Relaxed structures from a DFT study of InGaZnO4 (R3m) with Sb on 6.25% of the Zn sites (7.7×10²⁰ cm⁻³); crystal with Ga and Zn in separate layers, periodic array of neutral dopants, at the undoped r2SCAN lattice

They can include metastable forms, forms that only their symmetry keeps from distorting, and reference structures, such as a clean host or a free molecule. Many lattices were held, and may come from another functional.

A doped cell (16 Ga, 16 In, 64 O, 1 Sb and 15 Zn atoms), relaxed in r2SCAN on the undoped crystal's lattice:
112
Lattice="-6.6213 3.8228 8.5883 6.6213 3.8228 8.5883 0 7.6456 -8.5883" pbc="T T T"
O 0 7.67 -6.088
O 0 3.831 -4.115
O -1.674 6.725 -4.147
O 1.674 6.725 -4.147
O -3.318 9.563 -4.105
O 0 9.616 -4.118
O 3.318 9.563 -4.105
In 0 7.71 -3.138
O 0 5.83 -2.118
O -1.651 8.595 -1.991
O 1.651 8.595 -1.991
Zn 0 0.025 -0.002
Sb 0 5.458 -0.032
Zn -1.681 8.578 -0.034
Zn 1.681 8.578 -0.034
Zn -3.289 11.45 -0.007
Zn 0 11.458 0.009
Zn 3.289 11.45 -0.007
O 0 1.956 0.546
O 0 7.458 0.459
O -3.336 7.647 0.55
O 3.336 7.647 0.55
O -4.968 10.523 0.544
O -1.643 10.467 0.542
O 1.643 10.467 0.542
O 4.968 10.523 0.544
O -1.928 4.741 0.645
O 1.928 4.741 0.645
O 0 5.639 2.364
O -1.611 8.55 2.43
O 1.611 8.55 2.43
Ga 0 1.933 2.52
O -1.673 2.849 2.519
O 1.673 2.849 2.519
Ga -3.312 7.648 2.517
Ga 3.312 7.648 2.517
O -4.961 8.613 2.526
O 4.961 8.613 2.526
Ga -4.957 10.529 2.5
Ga -1.638 10.483 2.515
Ga 1.638 10.483 2.515
Ga 4.957 10.529 2.5
O -3.282 11.456 2.49
O 0 11.461 2.496
O 3.282 11.456 2.49
Ga -1.744 4.745 2.608
Ga 1.744 4.745 2.608
O -3.358 5.755 2.597
O 3.358 5.755 2.597
Ga 0 7.576 2.57
O -4.981 4.779 4.511
O -1.638 4.796 4.51
O 1.638 4.796 4.51
O 4.981 4.779 4.511
O 0 7.582 4.482
O -3.273 7.666 4.468
O 3.273 7.666 4.468
O -1.646 10.476 4.46
O 1.646 10.476 4.46
O 0 13.375 4.481
In -4.942 8.62 5.449
In 4.942 8.62 5.449
In -3.3 11.475 5.531
In 0 11.462 5.528
In 3.3 11.475 5.531
In -1.666 2.872 5.575
In 1.666 2.872 5.575
In -3.321 5.747 5.558
In 0 5.727 5.644
In 3.321 5.747 5.558
In -1.647 8.595 5.567
In 1.647 8.595 5.567
O -3.312 3.833 6.615
O 0 3.81 6.633
O 3.312 3.833 6.615
O -4.963 6.746 6.606
O -1.669 6.699 6.634
O 1.669 6.699 6.634
O 4.963 6.746 6.606
O -3.323 9.568 6.587
O 0 9.555 6.607
O 3.323 9.568 6.587
O -1.65 12.413 6.6
O 1.65 12.413 6.6
Zn -3.169 9.597 8.533
Zn 3.169 9.597 8.533
Zn -4.911 6.649 8.571
Zn 4.911 6.649 8.571
Zn -1.647 6.694 8.605
Zn 1.647 6.694 8.605
Zn 0 9.578 8.578
Zn -1.639 12.444 8.561
Zn 1.639 12.444 8.561
O -3.287 5.709 9.147
O 0 5.721 9.146
O 3.287 5.709 9.147
O 0 11.483 9.144
O -1.61 8.601 9.164
O 1.61 8.601 9.164
Ga -3.29 5.719 11.12
Ga 0 5.731 11.119
Ga 3.29 5.719 11.12
O -1.649 6.697 11.101
O 1.649 6.697 11.101
Ga -1.631 8.607 11.141
Ga 1.631 8.607 11.141
O 0 9.578 11.122
Ga 0 11.481 11.107
In -1.648 6.693 14.152
In 1.648 6.693 14.152
In 0 9.573 14.167
O 0 7.656 15.216
